Orthorhombic PdNi3Si4 from first principles

The starting structure is that of NiSi (Pmmn), with 1/4 of the Ni replaced by Pd in one ordered arrangement.

Method
The geometry is from PBEsol (VASP, 450 eV cutoff) under symmetry constraints. Values from the machine-learned potential MACE-MPA-0 follow a separate relaxation.

Computing times, on virtual CPUs of a shared server
Method | k-points | One run
PBEsol (VASP) | 11×7×7 | 3.3 min on 1 CPU
r2SCAN (VASP) | 11×7×7 | 3.5 min on 6 CPUs
MACE-MPA-0 | n/a | under 1 s on 1 CPU
One run is the wall time to compute the 8-atom cell from scratch, at fixed geometry with those k-points, plus any analysis of its bands, orbitals and charges, which differs between methods.

The density of states is a broadened average over interpolated bands, and can be 20% or more from the value at the Fermi level itself. The properties listed below are for a state with no moment on Ni.

Structure
The crystal is orthorhombic (Amm2). Its primitive cell in fractional coordinates:
a, b, c = 3.294, 5.664, 5.664 Å; α, β, γ = 65.37°, 90°, 90°
Si 0 0.4105 0.9372
Si 0.5 0.8341 0.8341
Si 0 0.9372 0.4105
Si 0.5 0.3253 0.3253
Ni 0 0.1583 0.6788
Ni 0.5 0.08 0.08
Ni 0 0.6788 0.1583
Pd 0.5 0.5758 0.5758

Stability
At 0 K, MACE-MPA-0 finds no imaginary vibration in a supercell of 16 atoms.

Properties
Property | PBEsol | MACE-MPA-0
Formation energy (eV/atom) | −0.535 | −0.436
Volume per atom (Å³) | 12.01 | 12.17
Bulk modulus (GPa) | n/a | 166
Density of states at E_F (states/eV per atom) | 0.28 | n/a

It has no band gap in PBEsol.